Crystal record: ScSbSe (P4/nmm)

The starting structure is a calculated one from the Alexandria database (agm002017326).

How was it computed?
Our DFT code relaxed the cell in r2SCAN, with our DFT code's soft PAW datasets, plane waves to 500 eV, Gaussian smearing of 0.1 eV. That geometry also served for the hybrid HSE06 (our DFT code). A copy was also relaxed with PBEsol (our DFT code) and the machine-learned potential PET-OMat-S.

Computing times, on virtual CPUs of a shared AMD EPYC server
Method | k-points | One run
r2SCAN (our DFT code) | 9×9×4 | 43 s on 1 CPU
r2SCAN (VASP) | 9×9×4 | not given
PBEsol (our DFT code) | 9×9×4 | 26 s on 1 CPU
SCAN+rVV10 (VASP) | 9×9×4 | not given
r2SCAN+rVV10 (our DFT code) | 9×9×4 | 31 s on 1 CPU
HSE06 (our DFT code) | 9×9×4 | 57 s on 6 CPUs
HISS (our DFT code) | 9×9×4 | 58 s on 6 CPUs
PET-OMat-S | n/a | under 1 s on 1 CPU
One run is the wall time to compute the 6-atom cell from scratch, at fixed geometry with those k-points, plus any analysis of its bands, orbitals and charges, which differs between methods.

HSE06 tends to make a metal's bands too wide and its moments too large, so a GGA is often nearer to measurement. The density of states is a broadened average over interpolated bands, and can be 20% or more from the value at the Fermi level itself.

Where are the atoms?
Tetragonal, P4/nmm (No. 129, origin choice 1), with a = 3.858 Å, c = 9.830 Å
Sc 2c (1/2, 0, 0.133)
Se 2c (0, 1/2, 0.144)
Sb 2c (1/2, 0, 0.442)

What does the calculation predict?
Property | r2SCAN | HSE06 | PBEsol | PET-OMat-S
Formation energy (eV/atom) | −1.249 | n/a | −1.134 | −1.078
Volume per atom (Å³) | 24.39 | n/a | 23.19 | 24.33
Bulk modulus (GPa) | n/a | n/a | 61 | 53
Density of states at E_F (states/eV per atom) | 0.42 | 0.35 | 0.40 | n/a
Highest phonon at Γ (cm⁻¹) | n/a | n/a | 256 | 230

It has no band gap in r2SCAN, and the states at the Fermi level are mainly Sc d and Sb p. It has none in HSE06 or HISS either.

What is known of its stability?
At 0 K, PBEsol finds no imaginary vibration at the zone centre.